Relaxed structures: Ni2AgSn

In Ni2AgSn, every Ni atom was replaced by Li or Co. Each began in the structure of Ni2AgSn, and the atoms and the lattice relaxed within its symmetry.

Ni2AgSn (Fm-3m), relaxed in RPBE (Quantum ESPRESSO):
{"group": "Fm-3m", "cell": {"a": 6.262}, "sites": [["Ag", "4b", 0, 0, 0.5], ["Ni", "8c", 0.25, 0.25, 0.25], ["Sn", "4a", 0, 0, 0]]}

Ni2AgSn (Fm-3m), relaxed in LAK (VASP):
{"group": "Fm-3m", "cell": {"a": 6.263}, "sites": [["Ag", "4b", 0, 0, 0.5], ["Ni", "8c", 0.25, 0.25, 0.25], ["Sn", "4a", 0, 0, 0]]}

Li2AgSn (Fm-3m), relaxed in PBE (GPAW):
{"group": "Fm-3m", "cell": {"a": 6.54}, "sites": [["Ag", "4b", 0, 0, 0.5], ["Li", "8c", 0.25, 0.25, 0.25], ["Sn", "4a", 0, 0, 0]]}

Li2AgSn (Fm-3m), relaxed in RPBE (Quantum ESPRESSO):
{"group": "Fm-3m", "cell": {"a": 6.631}, "sites": [["Ag", "4b", 0, 0, 0.5], ["Li", "8c", 0.25, 0.25, 0.25], ["Sn", "4a", 0, 0, 0]]}

Co2AgSn (Fm-3m), spin-polarized, not the ground state, relaxed in RPBE (Quantum ESPRESSO):
{"group": "Fm-3m", "cell": {"a": 6.253}, "sites": [["Ag", "4b", 0, 0, 0.5], ["Co", "8c", 0.25, 0.25, 0.25], ["Sn", "4a", 0, 0, 0]]}
